Relaxed structures from a DFT study of Re on Si's site in Si3N4 (P31c)

They can include metastable forms and reference structures, such as a clean host or a free molecule. Learned potentials proposed many of the starting structures, and made any amorphous part.

A periodic cell (N48ReSi35, charge -2, net moment 1 μB), relaxed in HSE06:
84
Lattice="3.8763 -6.7139 5.6197 -7.7525 0 5.6197 -3.8763 -6.7139 -5.6197" pbc="T T T"
Si -5.464 -7.033 -3.976
N -3.719 -6.85 -4.001
N -2.602 -8.896 -2.573
N -2.62 -4.574 -2.615
N -6.415 -6.833 -2.499
N -1.745 -11.266 -1.309
N -4.992 -9.329 -1.275
N -1.025 -6.34 -1.282
N -5.59 -4.365 -1.328
N -1.149 -2.624 -1.274
Si -3.513 -8.392 -1.174
N -3.885 -6.676 -1.209
N -8.809 -6.379 -1.246
Si -5.527 -6.099 -1.201
Si -2.576 -5.546 -1.169
Si -6.137 -9.586 -0.009
Si -7.945 -7.26 -0.012
Si -0.238 -7.145 0.033
Si -5.248 -3.287 -0.045
Si -2.299 -2.808 0.04
N -2.601 -8.691 0.198
N -6.317 -6.703 0.224
N -2.665 -4.529 0.214
Re -1.145 -10.139 0.305
N -5.555 -9.012 1.539
N -8.719 -7.059 1.539
N -1.057 -6.928 1.543
N -5.041 -4.085 1.509
N -1.671 -2.232 1.544
Si -10.221 -7.942 1.644
Si -2.558 -7.82 1.638
Si -5.49 -7.27 1.637
Si -3.553 -4.98 1.634
Si 0.317 -11.854 1.682
N -1.383 -11.797 1.705
N -3.878 -6.669 1.66
N -3.873 -11.194 2.48
N -7.743 -4.473 2.485
N -0.006 -4.46 2.478
Si -2.221 -10.539 2.596
Si -4.099 -12.874 2.832
Si -5.19 -10.156 2.807
Si -7.961 -6.159 2.809
Si -0.228 -6.133 2.819
Si -6.168 -3.822 2.787
Si -9.088 -3.427 2.81
Si -1.338 -3.382 2.782
Si 1.58 -3.87 2.853
N -6.498 -11.304 3.021
N -2.708 -8.831 3.016
N 1.381 -6.767 2.99
N -6.321 -6.684 3.035
N -2.623 -4.563 3.024
N -6.544 -2.143 3.017
N -1.034 -6.396 4.348
N -5.525 -4.393 4.308
Si -6.484 -12.304 4.437
N -5.029 -9.347 4.353
Si -3.555 -8.417 4.437
Si 2.22 -6.221 4.408
Si -5.489 -6.119 4.447
Si -2.556 -5.57 4.438
N -3.87 -6.703 4.467
Si -7.418 -1.726 4.462
N -0.028 -8.966 5.297
N -3.839 -2.233 5.299
N -7.668 -8.79 5.356
Si -6.169 -9.57 5.636
Si -0.241 -7.29 5.617
Si -5.17 -3.295 5.604
N -6.703 -11.242 5.805
N -2.631 -8.816 5.832
N 1.411 -6.873 5.756
N -2.669 -4.559 5.83
N -6.448 -2.164 5.81
N -6.32 -6.64 5.853
N -5.495 -9.019 7.136
N -5.024 -4.099 7.149
Si -5.504 -7.279 7.24
N -1.039 -7.012 7.156
Si -2.56 -7.833 7.255
N -3.871 -6.704 7.267
Si -3.554 -5.003 7.26
N -3.877 -6.754 10.059

A periodic cell (N48ReSi35, charge -3, net moment 2 μB), relaxed in HSE06:
84
Lattice="3.8763 -6.7139 5.6197 -7.7525 0 5.6197 -3.8763 -6.7139 -5.6197" pbc="T T T"
Si -5.477 -7.005 -3.976
N -3.726 -6.832 -3.998
N -2.626 -8.893 -2.583
N -2.626 -4.584 -2.59
N -6.441 -6.857 -2.482
N -1.666 -11.252 -1.396
N -5.003 -9.335 -1.274
N -1.037 -6.34 -1.276
N -5.594 -4.365 -1.306
N -1.164 -2.626 -1.274
Si -3.518 -8.405 -1.166
N -3.894 -6.685 -1.198
N -8.828 -6.378 -1.238
Si -5.536 -6.101 -1.204
Si -2.582 -5.555 -1.156
Si -6.145 -9.585 -0.003
Si -7.952 -7.254 -0.013
Si -0.251 -7.217 0.004
Si -5.265 -3.278 -0.033
Si -2.313 -2.805 0.043
N -2.648 -8.719 0.226
N -6.324 -6.701 0.228
N -2.679 -4.527 0.222
Re -1.204 -10.191 0.42
N -5.575 -9.009 1.548
N -8.723 -7.064 1.541
N -1.062 -6.954 1.528
N -5.053 -4.08 1.517
N -1.681 -2.228 1.542
Si -10.237 -7.927 1.644
Si -5.496 -7.266 1.643
Si -3.565 -4.983 1.639
N -1.431 -11.855 1.741
Si 0.278 -11.815 1.713
Si -2.562 -7.847 1.659
N -3.884 -6.669 1.669
N -3.875 -11.181 2.516
N -7.765 -4.468 2.483
N -0.013 -4.464 2.473
Si -2.205 -10.502 2.623
Si -4.108 -12.861 2.844
Si -5.196 -10.148 2.828
Si -7.979 -6.157 2.814
Si -0.24 -6.144 2.8
Si 1.586 -3.865 2.829
Si -6.191 -3.819 2.785
Si -9.119 -3.424 2.806
Si -1.342 -3.38 2.778
N -6.502 -11.311 3.018
N 1.36 -6.781 2.989
N -6.331 -6.663 3.031
N -2.633 -4.559 3.026
N -6.558 -2.139 3.019
N -2.768 -8.805 3.061
N -1.049 -6.394 4.34
N -5.547 -4.383 4.304
Si -6.509 -12.299 4.447
N -5.061 -9.346 4.378
Si 2.212 -6.192 4.388
Si -2.569 -5.568 4.439
Si -3.603 -8.406 4.468
N -3.894 -6.685 4.489
Si -5.513 -6.111 4.454
Si -7.437 -1.722 4.463
N -7.712 -8.813 5.209
N -0.044 -8.959 5.31
N -3.844 -2.228 5.289
Si -6.257 -9.562 5.628
Si -0.249 -7.278 5.614
Si -5.18 -3.281 5.589
N 1.401 -6.862 5.739
N -6.727 -11.253 5.818
N -2.651 -8.81 5.849
N -6.343 -6.651 5.848
N -2.673 -4.557 5.832
N -6.459 -2.153 5.806
N -5.54 -9.023 7.132
N -5.032 -4.089 7.116
Si -5.53 -7.287 7.235
N -1.05 -6.998 7.158
Si -2.572 -7.82 7.264
N -3.894 -6.7 7.272
Si -3.569 -4.997 7.263
N -3.893 -6.758 10.055

A periodic cell (N48ReSi35, charge -4, net moment 1 μB), relaxed in HSE06:
84
Lattice="3.8763 -6.7139 5.6197 -7.7525 0 5.6197 -3.8763 -6.7139 -5.6197" pbc="T T T"
N -3.713 -6.754 -4.073
Si -5.45 -6.96 -3.97
N -2.659 -8.863 -2.621
N -2.631 -4.575 -2.62
N -6.436 -6.886 -2.478
N -1.743 -11.212 -1.36
N -4.984 -9.338 -1.265
N -8.814 -6.513 -1.3
N -1.044 -6.401 -1.284
N -1.15 -2.609 -1.267
Si -3.517 -8.363 -1.192
N -3.91 -6.658 -1.236
Si -5.541 -6.088 -1.218
Si -2.583 -5.551 -1.2
N -5.624 -4.355 -1.247
Si -6.126 -9.594 0.007
Si -7.937 -7.282 -0.022
Si -0.296 -7.336 0.017
Si -5.264 -3.259 -0.004
Si -2.298 -2.804 0.044
N -2.581 -8.595 0.152
N -6.314 -6.713 0.22
N -2.67 -4.531 0.208
Re -1.35 -10.291 0.576
Si 0.305 -11.679 1.52
N -8.696 -7.088 1.536
N -5.04 -4.064 1.541
N -1.665 -2.225 1.543
N -5.556 -9.008 1.551
Si -10.25 -7.875 1.616
Si -5.489 -7.261 1.641
N -1.054 -6.969 1.554
Si -3.553 -4.981 1.633
Si -2.557 -7.854 1.657
N -3.881 -6.66 1.672
N -1.504 -11.864 1.835
N -7.748 -4.475 2.523
N -0.015 -4.459 2.456
N -3.918 -11.189 2.605
Si -2.253 -10.504 2.717
Si -4.097 -12.894 2.839
Si -7.979 -6.168 2.816
Si -0.223 -6.14 2.798
Si -6.185 -3.816 2.809
Si 1.568 -3.838 2.835
Si -9.111 -3.435 2.817
Si -1.335 -3.372 2.778
Si -5.218 -10.128 2.864
N -6.518 -11.296 3.048
N 1.384 -6.757 2.993
N -6.327 -6.668 3.029
N -2.629 -4.55 3.029
N -6.55 -2.132 3.019
N -2.795 -8.78 3.08
N -1.036 -6.38 4.34
N -5.553 -4.389 4.331
N -5.094 -9.254 4.365
Si 2.244 -6.149 4.401
Si -2.562 -5.557 4.445
Si -6.403 -12.304 4.473
Si -3.62 -8.371 4.481
N -3.897 -6.655 4.504
Si -5.533 -6.123 4.467
Si -7.428 -1.69 4.458
N -0.034 -8.953 5.318
N -3.827 -2.256 5.302
N -7.727 -8.984 5.42
Si -0.226 -7.267 5.606
Si -5.182 -3.28 5.606
Si -6.188 -9.649 5.672
N 1.425 -6.853 5.735
N -6.372 -6.72 5.83
N -6.45 -2.138 5.799
N -6.179 -11.36 5.858
N -2.654 -8.794 5.852
N -2.652 -4.562 5.852
N -1.043 -6.991 7.137
N -5.032 -4.087 7.136
N -5.493 -9.02 7.158
Si -5.532 -7.297 7.236
Si -2.569 -7.811 7.266
N -3.892 -6.693 7.269
Si -3.563 -4.994 7.283
N -3.858 -6.714 10.044

A periodic cell (N48ReSi35, charge -5), relaxed in HSE06:
84
Lattice="3.8763 -6.7139 5.6197 -7.7525 0 5.6197 -3.8763 -6.7139 -5.6197" pbc="T T T"
N -3.719 -6.72 -4.097
Si -5.452 -6.92 -3.969
N -2.686 -8.844 -2.665
N -2.625 -4.571 -2.617
N -6.446 -6.886 -2.475
N -1.708 -11.172 -1.384
N -5.018 -9.323 -1.292
N -3.924 -6.637 -1.276
N -8.823 -6.504 -1.292
N -1.029 -6.377 -1.286
N -1.156 -2.602 -1.272
Si -3.557 -8.342 -1.243
Si -5.549 -6.075 -1.214
Si -2.58 -5.552 -1.203
N -5.634 -4.348 -1.215
Si -6.126 -9.584 0.007
Si -7.926 -7.27 -0.022
Si -0.262 -7.307 0.008
Si -5.266 -3.252 0.018
Si -2.302 -2.812 0.045
N -2.639 -8.59 0.07
N -6.302 -6.719 0.223
N -2.672 -4.534 0.204
Re -1.426 -10.25 0.615
Si 0.27 -11.618 1.532
N -8.694 -7.069 1.529
N -1.013 -6.957 1.54
N -5.017 -4.06 1.549
N -1.67 -2.216 1.531
N -5.562 -9.012 1.555
Si -10.259 -7.843 1.593
Si -5.428 -7.259 1.639
Si -3.542 -5.049 1.628
Si -2.304 -8.155 1.65
N -3.837 -6.708 1.674
N -1.518 -11.845 1.895
N -7.744 -4.46 2.512
N -0.013 -4.445 2.457
N -3.922 -11.179 2.642
Si -2.248 -10.475 2.752
Si -7.967 -6.156 2.811
Si -0.216 -6.13 2.789
Si -6.176 -3.808 2.796
Si 1.573 -3.816 2.824
Si -9.116 -3.427 2.808
Si -1.349 -3.37 2.762
Si -4.101 -12.88 2.85
Si -5.22 -10.112 2.879
N -6.517 -11.29 3.044
N -6.315 -6.657 3.017
N 1.394 -6.738 2.999
N -2.625 -4.556 3.019
N -6.547 -2.122 3.023
N -2.799 -8.789 3.162
N -1.027 -6.375 4.337
N -5.553 -4.374 4.322
N -5.114 -9.24 4.385
Si 2.247 -6.104 4.398
Si -2.554 -5.553 4.435
Si -6.412 -12.29 4.476
Si -3.644 -8.357 4.517
N -3.892 -6.638 4.521
Si -5.522 -6.108 4.454
Si -7.437 -1.678 4.453
N -0.036 -8.943 5.327
N -3.829 -2.245 5.3
N -7.739 -8.942 5.379
Si -0.22 -7.255 5.608
Si -5.184 -3.265 5.594
Si -6.239 -9.628 5.672
N 1.423 -6.814 5.734
N -6.349 -6.68 5.829
N -2.647 -4.555 5.846
N -6.45 -2.121 5.785
N -6.204 -11.338 5.851
N -2.663 -8.788 5.88
N -1.042 -6.977 7.141
N -5.029 -4.067 7.12
N -5.505 -9.005 7.156
Si -5.532 -7.281 7.237
Si -2.568 -7.795 7.276
N -3.89 -6.68 7.275
Si -3.563 -4.979 7.279
N -3.865 -6.703 10.04

A periodic cell (N48ReSi35, charge -3), relaxed in HSE06:
84
Lattice="3.8763 -6.7139 5.6197 -7.7525 0 5.6197 -3.8763 -6.7139 -5.6197" pbc="T T T"
Si -5.474 -7.019 -3.96
N -3.722 -6.817 -4.022
N -2.612 -8.884 -2.581
N -2.629 -4.579 -2.612
N -6.446 -6.896 -2.46
N -1.733 -11.248 -1.312
N -4.994 -9.338 -1.274
N -1.023 -6.321 -1.286
N -5.593 -4.375 -1.315
N -1.15 -2.626 -1.279
Si -3.499 -8.414 -1.15
N -3.883 -6.692 -1.202
N -8.814 -6.38 -1.243
Si -5.529 -6.109 -1.206
Si -2.584 -5.549 -1.177
Si -6.138 -9.586 -0.008
Si -7.941 -7.258 -0.014
Si -0.239 -7.142 0.02
Si -5.253 -3.295 -0.043
Si -2.301 -2.806 0.039
N -2.599 -8.749 0.209
N -6.314 -6.703 0.232
N -2.668 -4.53 0.211
Re -0.994 -10.196 0.348
N -5.564 -9.013 1.542
N -8.712 -7.063 1.54
N -1.053 -6.921 1.533
N -5.039 -4.087 1.516
N -1.671 -2.237 1.543
Si -10.236 -7.914 1.641
Si -2.537 -7.852 1.618
Si -5.482 -7.271 1.638
Si -3.549 -4.991 1.629
Si 0.221 -11.779 1.693
N -3.867 -6.681 1.655
N -1.482 -11.9 1.783
N -3.872 -11.189 2.495
N -7.746 -4.465 2.48
N -0.002 -4.457 2.478
Si -2.191 -10.534 2.571
Si -4.093 -12.871 2.841
Si -5.184 -10.156 2.81
Si -7.963 -6.152 2.804
Si -0.225 -6.133 2.811
Si -6.171 -3.819 2.788
Si -9.107 -3.431 2.804
Si -1.336 -3.381 2.781
Si 1.584 -3.859 2.862
N -6.496 -11.305 3.014
N -2.71 -8.825 3.016
N 1.384 -6.761 2.99
N -6.316 -6.672 3.033
N -2.621 -4.566 3.021
N -6.541 -2.138 3.016
N -5.019 -9.337 4.348
N -1.033 -6.397 4.344
N -5.53 -4.386 4.312
Si -6.486 -12.298 4.439
Si -3.551 -8.415 4.429
Si 2.22 -6.199 4.413
Si -5.489 -6.114 4.45
Si -2.554 -5.571 4.435
N -3.869 -6.697 4.467
Si -7.424 -1.718 4.459
N -0.034 -8.971 5.302
N -7.65 -8.761 5.306
N -3.841 -2.234 5.301
Si -6.173 -9.561 5.622
Si -0.238 -7.292 5.614
Si -5.176 -3.286 5.609
N 1.415 -6.896 5.743
N -6.684 -11.233 5.788
N -2.63 -8.813 5.832
N -2.671 -4.559 5.826
N -6.452 -2.154 5.808
N -6.319 -6.623 5.858
N -5.493 -9.015 7.131
N -5.025 -4.093 7.149
Si -5.506 -7.277 7.24
N -1.037 -7.007 7.153
Si -2.558 -7.828 7.253
N -3.871 -6.7 7.263
Si -3.555 -4.999 7.259
N -3.88 -6.748 10.046

A periodic cell (N48ReSi35, charge -5, net moment 2 μB), relaxed in HSE06:
84
Lattice="3.8763 -6.7139 5.6197 -7.7525 0 5.6197 -3.8763 -6.7139 -5.6197" pbc="T T T"
N -3.712 -6.76 -4.102
Si -5.451 -6.925 -3.946
N -2.677 -8.85 -2.635
N -2.614 -4.584 -2.624
N -6.461 -6.927 -2.454
N -1.721 -11.172 -1.387
N -5.002 -9.334 -1.28
N -3.921 -6.644 -1.253
N -8.828 -6.539 -1.307
N -1.039 -6.383 -1.281
N -1.152 -2.601 -1.274
Si -3.539 -8.354 -1.2
Si -5.549 -6.064 -1.237
Si -2.586 -5.548 -1.21
N -5.659 -4.333 -1.215
Si -6.123 -9.587 0.007
Si -7.93 -7.275 -0.028
Si -0.269 -7.326 -0.002
Si -5.268 -3.24 0.004
Si -2.296 -2.802 0.04
N -2.655 -8.595 0.155
N -6.31 -6.703 0.219
N -2.675 -4.527 0.202
Re -1.287 -10.282 0.603
Si 0.285 -11.669 1.501
N -8.69 -7.088 1.534
N -1.039 -6.975 1.544
N -5.03 -4.042 1.548
N -1.673 -2.224 1.535
N -5.562 -9.003 1.554
Si -10.253 -7.868 1.604
Si -2.55 -7.867 1.641
Si -5.484 -7.254 1.638
Si -3.552 -4.976 1.631
N -3.878 -6.651 1.677
N -1.478 -11.888 1.987
N -0.018 -4.452 2.446
N -7.743 -4.463 2.521
N -3.932 -11.197 2.623
Si -2.272 -10.511 2.713
Si -4.101 -12.901 2.847
Si -7.982 -6.157 2.813
Si -0.212 -6.136 2.792
Si -6.183 -3.804 2.807
Si 1.567 -3.822 2.826
Si -9.119 -3.431 2.805
Si -1.339 -3.367 2.767
Si -5.218 -10.12 2.875
N -6.518 -11.289 3.048
N -6.323 -6.651 3.027
N 1.394 -6.739 3.01
N -2.627 -4.548 3.027
N -6.552 -2.121 3.016
N -2.799 -8.77 3.076
N -1.032 -6.372 4.335
N -5.545 -4.379 4.323
N -5.083 -9.245 4.369
Si 2.259 -6.093 4.427
Si -2.557 -5.55 4.445
Si -6.393 -12.292 4.483
Si -3.621 -8.364 4.476
N -3.891 -6.644 4.504
Si -5.526 -6.113 4.467
Si -7.432 -1.675 4.455
N -7.688 -8.931 5.283
N -0.031 -8.936 5.32
N -3.824 -2.252 5.303
Si -0.215 -7.247 5.608
Si -5.179 -3.272 5.598
Si -6.211 -9.654 5.666
N -6.087 -11.36 5.85
N 1.424 -6.808 5.754
N -6.361 -6.676 5.845
N -6.45 -2.139 5.789
N -2.654 -8.773 5.854
N -2.649 -4.557 5.853
N -1.045 -6.982 7.134
N -5.032 -4.072 7.125
N -5.505 -9.004 7.154
Si -5.532 -7.283 7.246
Si -2.572 -7.795 7.266
N -3.892 -6.68 7.269
Si -3.566 -4.981 7.288
N -3.855 -6.701 10.038

A periodic cell (N48ReSi35, charge +3), relaxed in DD-RSH-CAM:
84
Lattice="3.8763 -6.7139 5.6197 -7.7525 0 5.6197 -3.8763 -6.7139 -5.6197" pbc="T T T"
N -3.878 -6.741 -3.971
N -2.645 -8.864 -2.599
N -6.322 -6.653 -2.597
N -2.605 -4.603 -2.601
N -1.671 -11.176 -1.342
N -5.034 -9.345 -1.281
Si -3.628 -8.392 -1.269
N -8.791 -6.376 -1.256
N -1.035 -6.399 -1.281
N -1.168 -2.606 -1.27
N -3.871 -6.712 -1.166
Si -2.561 -5.577 -1.158
N -5.562 -4.402 -1.237
Si -5.517 -6.136 -1.149
Re -1.288 -10.039 0.013
Si -6.188 -9.593 0.006
Si -7.978 -7.256 0.006
Si -0.196 -7.108 0.014
Si -5.215 -3.262 0.032
Si -2.31 -2.887 0.008
N -2.617 -8.852 0.205
N -6.33 -6.749 0.22
N -2.681 -4.572 0.213
N -5.533 -9.026 1.524
N -8.795 -6.988 1.529
N -1.029 -7.025 1.528
N -5.037 -4.098 1.541
N -1.684 -2.322 1.54
N -1.162 -10.861 1.622
Si -10.292 -7.842 1.619
Si -5.515 -7.294 1.645
N -3.88 -6.711 1.638
Si -3.57 -4.999 1.642
Si 0.383 -11.803 1.677
Si -2.566 -7.774 1.734
Si -1.644 -0.597 1.653
N -3.895 -11.193 2.515
N -7.751 -4.471 2.513
N -0.005 -4.495 2.522
Si 1.54 -3.821 2.684
Si -4.109 -12.882 2.823
Si -5.244 -10.153 2.801
Si -0.232 -6.178 2.84
Si -7.966 -6.149 2.801
Si -6.177 -3.824 2.809
Si -1.37 -3.456 2.805
Si -9.077 -3.428 2.829
Si -2.385 -10.552 2.934
N -6.526 -11.303 3.015
N -2.675 -8.858 3.034
N -6.334 -6.691 3.029
N 1.405 -6.723 3.009
N -2.617 -4.625 3.018
N -6.559 -2.146 3.022
N -5.024 -9.343 4.342
N -5.549 -4.395 4.329
Si -6.459 -12.315 4.41
N -1.035 -6.422 4.351
Si 2.243 -6.3 4.429
Si -5.489 -6.116 4.432
Si -3.557 -8.399 4.478
N -3.873 -6.713 4.45
Si -2.559 -5.589 4.456
Si -7.425 -1.731 4.453
N -7.693 -8.855 5.309
N 0.002 -8.95 5.332
N -3.87 -2.221 5.321
Si -6.101 -9.596 5.631
Si -0.242 -7.276 5.639
Si -5.204 -3.27 5.591
N -6.757 -11.223 5.77
N -2.616 -8.814 5.84
N -6.308 -6.703 5.838
N 1.416 -6.744 5.84
N -2.674 -4.563 5.825
N -6.49 -2.124 5.835
N -5.031 -4.106 7.121
N -5.564 -9.03 7.151
Si -5.489 -7.287 7.249
N -1.031 -7.013 7.167
Si -3.556 -5.02 7.236
Si -2.556 -7.836 7.272
N -3.872 -6.714 7.267
N -3.87 -6.739 10.07

A periodic cell (N48ReSi35, charge +2, net moment 1 μB), relaxed in DD-RSH-CAM:
84
Lattice="3.8763 -6.7139 5.6197 -7.7525 0 5.6197 -3.8763 -6.7139 -5.6197" pbc="T T T"
N -3.88 -6.734 -3.968
N -2.658 -8.873 -2.601
N -6.332 -6.661 -2.591
N -2.602 -4.601 -2.598
N -1.725 -11.219 -1.371
N -5.028 -9.343 -1.273
N -1.035 -6.383 -1.274
N -1.167 -2.612 -1.265
Si -3.593 -8.402 -1.23
N -3.874 -6.71 -1.17
N -8.802 -6.372 -1.247
Si -2.566 -5.576 -1.156
N -5.579 -4.403 -1.232
Si -5.517 -6.137 -1.149
Re -1.221 -10.038 -0.018
Si -6.186 -9.59 0.007
Si -7.984 -7.255 0.013
Si -0.197 -7.112 0.019
Si -5.223 -3.266 0.03
Si -2.314 -2.883 0.013
N -2.594 -8.815 0.201
N -6.335 -6.748 0.223
N -2.689 -4.569 0.217
N -5.543 -9.024 1.531
N -8.798 -6.991 1.538
N -1.038 -7.019 1.529
N -5.039 -4.094 1.544
N -1.691 -2.319 1.546
N -1.177 -10.868 1.641
Si -10.302 -7.845 1.631
Si -5.515 -7.29 1.649
N -3.883 -6.71 1.646
Si -3.572 -5.003 1.648
Si 0.347 -11.78 1.691
Si -2.571 -7.802 1.696
Si -1.646 -0.593 1.654
N -3.903 -11.194 2.521
N -7.75 -4.468 2.513
N -0.026 -4.499 2.49
Si 1.527 -3.845 2.718
Si -4.115 -12.879 2.829
Si -5.243 -10.153 2.805
Si -0.241 -6.177 2.833
Si -7.97 -6.147 2.809
Si -6.178 -3.82 2.812
Si -1.366 -3.453 2.811
Si -9.079 -3.428 2.83
Si -2.376 -10.557 2.911
N -6.528 -11.302 3.019
N -2.677 -8.86 3.03
N -6.334 -6.683 3.033
N 1.388 -6.744 3.01
N -2.627 -4.614 3.026
N -6.564 -2.142 3.024
N -5.015 -9.344 4.344
N -5.552 -4.388 4.332
Si -6.476 -12.309 4.419
N -1.037 -6.415 4.355
Si 2.228 -6.265 4.422
Si -5.491 -6.111 4.44
Si -3.551 -8.399 4.468
N -3.875 -6.711 4.455
Si -2.562 -5.585 4.458
Si -7.432 -1.722 4.456
N -0.004 -8.951 5.334
N -7.652 -8.812 5.275
N -3.874 -2.221 5.326
Si -6.105 -9.576 5.629
Si -0.241 -7.273 5.64
Si -5.211 -3.267 5.603
N -6.775 -11.206 5.772
N -2.618 -8.81 5.841
N 1.416 -6.756 5.839
N -6.307 -6.679 5.85
N -2.682 -4.561 5.83
N -6.492 -2.114 5.835
N -5.044 -4.103 7.127
N -5.551 -9.028 7.152
N -1.035 -7.013 7.171
Si -3.569 -5.011 7.245
Si -2.562 -7.831 7.272
Si -5.496 -7.284 7.255
N -3.877 -6.708 7.272
N -3.882 -6.739 10.073

A periodic cell (N48ReSi35, charge +1, net moment 2 μB), relaxed in DD-RSH-CAM:
84
Lattice="3.8763 -6.7139 5.6197 -7.7525 0 5.6197 -3.8763 -6.7139 -5.6197" pbc="T T T"
N -3.876 -6.738 -3.973
N -2.672 -8.879 -2.608
N -6.333 -6.672 -2.588
N -2.584 -4.614 -2.597
N -1.714 -11.243 -1.437
N -5.031 -9.342 -1.279
N -1.022 -6.375 -1.274
N -1.162 -2.621 -1.267
Si -3.563 -8.423 -1.185
N -3.872 -6.715 -1.176
N -8.801 -6.369 -1.246
Si -5.508 -6.139 -1.152
Si -2.56 -5.588 -1.156
N -5.591 -4.404 -1.217
Re -1.161 -10.118 -0.031
Si -6.18 -9.591 0.001
Si -7.981 -7.256 0.012
Si -0.205 -7.141 0.02
Si -5.222 -3.266 0.031
Si -2.312 -2.887 0.011
N -2.613 -8.815 0.204
N -6.332 -6.751 0.222
N -2.689 -4.571 0.215
N -5.561 -9.026 1.536
N -8.793 -6.999 1.539
N -1.041 -7.016 1.531
N -5.03 -4.091 1.546
N -1.691 -2.319 1.54
Si -10.304 -7.85 1.637
Si -2.569 -7.835 1.641
Si -5.509 -7.292 1.647
N -3.881 -6.714 1.645
Si -3.567 -5.014 1.646
Si 0.326 -11.777 1.708
N -1.153 -10.863 1.705
Si -1.641 -0.59 1.651
N -3.888 -11.189 2.525
N -7.741 -4.47 2.504
N -0.032 -4.502 2.472
Si 1.523 -3.848 2.714
Si -4.107 -12.87 2.831
Si -5.232 -10.154 2.805
Si -0.244 -6.181 2.822
Si -7.969 -6.149 2.811
Si -6.174 -3.82 2.808
Si -9.075 -3.435 2.824
Si -1.36 -3.45 2.811
Si -2.353 -10.537 2.907
N -6.519 -11.306 3.016
N -2.674 -8.845 3.03
N 1.378 -6.77 3.006
N -6.329 -6.681 3.031
N -2.627 -4.612 3.025
N -6.559 -2.141 3.021
N -5 -9.35 4.344
N -5.552 -4.387 4.328
Si -6.479 -12.309 4.423
N -1.033 -6.41 4.356
Si 2.227 -6.252 4.403
Si -5.493 -6.113 4.444
Si -3.542 -8.396 4.459
N -3.875 -6.707 4.458
Si -2.56 -5.585 4.454
Si -7.431 -1.722 4.454
N -0.003 -8.95 5.334
N -7.63 -8.806 5.282
N -3.871 -2.22 5.317
Si -6.109 -9.566 5.62
Si -0.234 -7.269 5.638
Si -5.208 -3.265 5.597
N -6.783 -11.207 5.776
N -2.612 -8.803 5.841
N 1.422 -6.755 5.832
N -2.681 -4.561 5.828
N -6.487 -2.112 5.829
N -6.309 -6.675 5.851
N -5.534 -9.034 7.148
N -5.044 -4.098 7.113
Si -5.499 -7.289 7.25
N -1.03 -7.009 7.172
Si -3.572 -5.005 7.244
Si -2.56 -7.826 7.27
N -3.877 -6.705 7.273
N -3.882 -6.744 10.067

A periodic cell (N48ReSi35, net moment 1 μB), relaxed in DD-RSH-CAM:
84
Lattice="3.8763 -6.7139 5.6197 -7.7525 0 5.6197 -3.8763 -6.7139 -5.6197" pbc="T T T"
N -3.875 -6.738 -3.983
N -2.687 -8.88 -2.62
N -6.338 -6.679 -2.586
N -2.569 -4.625 -2.601
N -5.026 -9.338 -1.279
N -1.018 -6.369 -1.27
N -1.159 -2.627 -1.268
Si -3.538 -8.422 -1.162
N -3.877 -6.705 -1.188
N -8.802 -6.372 -1.246
Si -5.508 -6.133 -1.155
Si -2.559 -5.59 -1.16
N -5.616 -4.4 -1.199
Re -1.1 -10.196 -0.058
Si -6.173 -9.588 -0.002
Si -7.98 -7.256 0.012
Si -0.22 -7.163 0.029
Si -5.228 -3.265 0.034
Si -2.312 -2.887 0.011
N -2.611 -8.793 0.197
N -6.332 -6.752 0.221
N -2.691 -4.569 0.214
N -5.574 -9.024 1.542
N -8.789 -7.005 1.541
N -1.055 -7.001 1.537
N -1.693 -2.317 1.539
Si -2.573 -7.855 1.61
Si -10.309 -7.849 1.637
Si -5.507 -7.29 1.648
N -3.885 -6.711 1.649
Si -3.564 -5.018 1.647
N -5.026 -4.084 1.551
Si 0.3 -11.764 1.71
Si -1.638 -0.585 1.65
N -1.139 -10.858 1.756
N -3.884 -11.184 2.53
N -7.735 -4.471 2.501
N -0.037 -4.504 2.459
Si 1.519 -3.848 2.717
Si -4.105 -12.862 2.833
Si -5.227 -10.152 2.808
Si -0.247 -6.184 2.819
Si -7.972 -6.149 2.817
Si -6.171 -3.82 2.808
Si -9.074 -3.44 2.818
Si -1.354 -3.445 2.814
Si -2.338 -10.522 2.901
N -6.512 -11.311 3.014
N -2.677 -8.833 3.033
N 1.363 -6.805 3.008
N -6.329 -6.677 3.032
N -2.628 -4.605 3.027
N -6.556 -2.14 3.02
N 2.142 -4.565 4.144
N -4.996 -9.348 4.344
N -5.552 -4.384 4.328
Si -6.483 -12.306 4.43
N -1.034 -6.404 4.36
Si 2.221 -6.253 4.394
Si -3.543 -8.393 4.454
N -3.878 -6.702 4.464
Si -5.501 -6.113 4.452
Si -2.562 -5.581 4.454
Si -7.431 -1.722 4.452
N -0.006 -8.949 5.337
N -7.62 -8.797 5.301
N -3.868 -2.22 5.311
Si -6.122 -9.559 5.615
Si -0.235 -7.266 5.638
Si -5.205 -3.262 5.595
N -6.762 -11.214 5.782
N -2.613 -8.795 5.843
N 1.422 -6.761 5.83
N -2.683 -4.559 5.829
N -6.483 -2.109 5.823
N -6.315 -6.664 5.859
N -5.516 -9.037 7.144
N -5.045 -4.09 7.108
Si -5.507 -7.295 7.249
N -1.032 -7.004 7.174
Si -3.576 -5 7.249
Si -2.564 -7.82 7.271
N -3.883 -6.701 7.276
N -3.883 -6.749 10.062
